Fe4As4SbP3 (Cm)

Fe4As4SbP3 was modelled from RuAsP (P2/m) by replacing Ru by Fe, then replacing 25% of the P by Sb in an ordered pattern.

r2SCAN: meta-GGA DFT (VASP), gave the structure
HSE06: hybrid DFT (VASP), at the r2SCAN geometry
PBEsol: plane-wave DFT (VASP), relaxed for itself

Computing times, on virtual CPUs of a shared Intel Xeon server
Method | k-points | One run
r2SCAN (VASP) | 7×7×7 | not given
PBEsol (VASP) | 7×7×7 | not given
MS0 (VASP) | 7×7×7 | not given
HSE06 (VASP) | 6×6×6 | not given
PBEsol+DMFT (w2dynamics) | 8×8×8 | 14 min on 16 CPUs
One run is the wall time to compute the 12-atom cell from scratch, at fixed geometry with those k-points, plus any analysis of its bands, orbitals and charges, which differs between methods. HSE06 (VASP) takes its exact exchange from every second k-point along each axis. DMFT's k-points and times are for primitive cells, which can have fewer atoms, and one run covers its bands and all the iterations of its loop.

The properties listed below are for a state with no moment on Fe. Spin-orbit coupling is left out of the properties listed below, though the crystal holds Sb. The formation energy's elemental references include orthorhombic P.

data_Fe4As4SbP3
_symmetry_space_group_name_H-M 'Cm'
_symmetry_Int_Tables_number 8
_cell_length_a 10.402
_cell_length_b 5.699
_cell_length_c 7.855
_cell_angle_alpha 90
_cell_angle_beta 131.05
_cell_angle_gamma 90
loop_
_atom_site_label
_atom_site_fract_x
_atom_site_fract_y
_atom_site_fract_z
Sb1 0.8505 0 0.8647
P1 0.3468 0 0.8734
P2 0.6477 0 0.123
P3 0.172 0 0.1535
As1 0.0202 0.2497 0.3615
As2 0.479 0.2522 0.6365
Fe1 0.2451 0.2414 0.0066
Fe2 0.7427 0 0.4755
Fe3 0.2516 0 0.5007

At 0 K, the machine-learned potential PET-OMat-S finds no imaginary vibration at the zone centre. Its r2SCAN energy of mixing from FeAsP and FeAsSb in the P2/m structure is −5 meV/atom.

Method | Band gap (eV) | Formation energy (eV/atom) | Volume per atom (Å³) | Harmonic-mean electron mass (m_e)
r2SCAN | 0.39 | −0.168 | 14.63 | 1.392
HSE06 | 1.30 | n/a | n/a | n/a
PBEsol | 0.16 | −0.392 | 14.33 | n/a

In r2SCAN the gap is indirect; the valence edge is mainly Fe d; the conduction edge is mainly Fe d. Dynamical mean-field theory (PBEsol+DMFT in w2dynamics; U = 6.6 eV and J = 0.82 eV on Fe d; a static U of 2 eV on As p and 2 eV on P p and 2 eV on Sb p) describes the paramagnet at 600 K. Such results depend on U and J, and some true Mott insulators stay metals. The paramagnet is a semimetal, or has a gap too narrow to survive at this temperature. It has no large unscreened d moment.